Relaxed structures: LaYAlGaO6

In LaYAlGaO6, one Al atom in 4 was replaced by Zn or Cd. All runs used one cell of 40 atoms, in which the atoms and the lattice relaxed.

Zn substituting for Al in LaYAlGaO6 (R3), 1 in 4, spin-polarized, relaxed in PBE (VASP):
{"group": "R3", "cell": {"a": 10.987, "c": 13.307}, "sites": [["Al", "9b", 0.1661, 0.8327, 0.5817], ["Ga", "3a", 0, 0, 0.7483], ["Ga", "9b", 0.0011, 0.5002, 0.7495], ["La", "3a", 0, 0, 0.9969], ["La", "9b", 0.166, 0.3335, 0.3288], ["O", "9b", 0.0016, 0.7053, 0.5068], ["O", "9b", 0.0079, 0.2098, 0.5025], ["O", "9b", 0.0361, 0.1736, 0.1673], ["O", "9b", 0.0537, 0.3801, 0.6675], ["O", "9b", 0.056, 0.8806, 0.6716], ["O", "9b", 0.1228, 0.6776, 0.6728], ["O", "9b", 0.1643, 0.1184, 0.3436], ["O", "9b", 0.1699, 0.0452, 0.8363], ["Y", "3a", 0, 0, 0.4793], ["Y", "9b", 0.0052, 0.5021, 0.4815], ["Zn", "3a", 0, 0, 0.2458]]}

Cd substituting for Al in LaYAlGaO6 (R3), 1 in 4, spin-polarized, relaxed in PBE (VASP):
{"group": "R3", "cell": {"a": 11.067, "c": 13.51}, "sites": [["Al", "9b", 0.1653, 0.8314, 0.5805], ["Cd", "3a", 0, 0, 0.2417], ["Ga", "3a", 0, 0, 0.7457], ["Ga", "9b", 0.002, 0.501, 0.7487], ["La", "3a", 0, 0, 0.9872], ["La", "9b", 0.1651, 0.3363, 0.3268], ["O", "9b", 0.0138, 0.2112, 0.5014], ["O", "9b", 0.0329, 0.6675, 0.1787], ["O", "9b", 0.0352, 0.1894, 0.1696], ["O", "9b", 0.0535, 0.3808, 0.6645], ["O", "9b", 0.0572, 0.8821, 0.6712], ["O", "9b", 0.1279, 0.6809, 0.6768], ["O", "9b", 0.167, 0.1267, 0.3517], ["O", "9b", 0.1684, 0.0481, 0.8355], ["Y", "3a", 0, 0, 0.4796], ["Y", "9b", 0.0102, 0.5038, 0.4767]]}
